Relaxed structures: Co2ZnSi

In Co2ZnSi, one Si atom in 8 was replaced by Ni, Ge or Sb. All runs used one cell of 32 atoms, in which the atoms and the lattice relaxed.

Co2ZnSi (Fm-3m), relaxed in PBEsol (VASP):
{"group": "Fm-3m", "cell": {"a": 5.556}, "sites": [["Co", "8c", 0.25, 0.25, 0.25], ["Si", "4b", 0, 0, 0.5], ["Zn", "4a", 0, 0, 0]]}

Ni substituting for Si in Co2ZnSi (Fm-3m), 1 in 8, relaxed in PBEsol (VASP):
{"group": "Fm-3m", "cell": {"a": 11.113}, "sites": [["Co", "32f", 0.1239, 0.1239, 0.1239], ["Co", "32f", 0.128, 0.128, 0.372], ["Ni", "4b", 0, 0, 0.5], ["Si", "4a", 0, 0, 0], ["Si", "24d", 0, 0.25, 0.25], ["Zn", "8c", 0.25, 0.25, 0.25], ["Zn", "24e", 0, 0, 0.2563]]}

Ge substituting for Si in Co2ZnSi (Fm-3m), 1 in 8, relaxed in PBEsol (VASP):
{"group": "Fm-3m", "cell": {"a": 11.14}, "sites": [["Co", "32f", 0.125, 0.125, 0.125], ["Co", "32f", 0.1263, 0.1263, 0.3737], ["Ge", "4b", 0, 0, 0.5], ["Si", "4a", 0, 0, 0], ["Si", "24d", 0, 0.25, 0.25], ["Zn", "8c", 0.25, 0.25, 0.25], ["Zn", "24e", 0, 0, 0.2494]]}

Sb substituting for Si in Co2ZnSi (Fm-3m), 1 in 8, spin-polarized, relaxed in PBEsol (VASP):
{"group": "Fm-3m", "cell": {"a": 11.212}, "sites": [["Co", "32f", 0.1249, 0.1249, 0.1249], ["Co", "32f", 0.1287, 0.1287, 0.3713], ["Sb", "4b", 0, 0, 0.5], ["Si", "4a", 0, 0, 0], ["Si", "24d", 0, 0.25, 0.25], ["Zn", "8c", 0.25, 0.25, 0.25], ["Zn", "24e", 0, 0, 0.2474]]}
